Tetragonal Pb7SnS8 from first principles

The starting structure is that of PbS (Fm-3m), with 1/8 of the Pb replaced by Sn in one ordered arrangement.

How was it computed?
Structure relaxed by r2SCAN in our DFT code. Also run on that structure: the hybrid HSE06 (our DFT code). Relaxed separately: PBEsol (our DFT code).

Computing times, on virtual CPUs of a shared AMD EPYC server
Method | k-points | One run
r2SCAN (our DFT code) | 4×4×2 | 1.8 min on 1 CPU
r2SCAN (VASP) | 4×4×2 | not given
PBEsol (our DFT code) | 4×4×2 | 25 s on 1 CPU
v2-sregTM (VASP) | 4×4×2 | not given
mBJ (VASP) | 4×4×2 | not given
HSE06 (our DFT code) | 2×2×1 | 43 s on 1 CPU
r2SCAN0 (our DFT code) | 2×2×1 | 68 s on 1 CPU
One run is the wall time to compute the 16-atom cell from scratch, at fixed geometry with those k-points, plus any analysis of its bands, orbitals and charges, which differs between methods.

Spin-orbit coupling is left out of the properties listed below, though the crystal holds Pb. The formation energy's elemental references include the S8 molecule. A review of the runs doubts the band gap from r2SCAN0 (our DFT code), as the k-mesh, or the interpolation on it, may be too coarse.

Where are the atoms?
The crystal is tetragonal (P4/mmm). Its primitive cell in POSCAR format:
Pb7SnS8
1.0
5.9615 0 0
0 5.9615 0
0 0 11.9211
S Sn Pb
8 1 7
Direct
0.5 0.5 0.7502
0 0 0.7544
0.5 0 0.5
0 0.5 0.5
0.5 0.5 0.2498
0 0 0.2456
0.5 0 0
0 0.5 0
0 0 0
0.5 0.5 0
0 0.5 0.7511
0.5 0 0.7511
0 0 0.5
0.5 0.5 0.5
0 0.5 0.2489
0.5 0 0.2489

What does the calculation predict?
Band gap (eV): r2SCAN gives 0.14, HSE06 gives 0.39, PBEsol gives 0.00
Formation energy (eV/atom): r2SCAN gives −0.646, PBEsol gives −0.540
Volume per atom (Å³): r2SCAN gives 26.48, PBEsol gives 25.51
Bulk modulus (GPa): PBEsol gives 60
Shear modulus (GPa): PBEsol gives 32

The r2SCAN gap is so narrow that the bands may be crossed or inverted. r2SCAN0 typically makes a semiconductor's gap 0.7 eV too wide. The hybrid r2SCAN0 in our DFT code disagrees on the band gap, giving 1.20 eV.

What is known of its stability?
The polar vibrations of monochalcogenides of Ge, Sn or Pb are sensitive to the pseudopotential, the basis and, with a narrow gap or none, the k-mesh. Under one functional, two programs can differ on them by tens of cm⁻¹, and even on whether the cell is stable, so a difference between methods needn't come from the functional. At 0 K, PBEsol finds it unstable, with imaginary vibration at the zone centre (down to 79i cm⁻¹).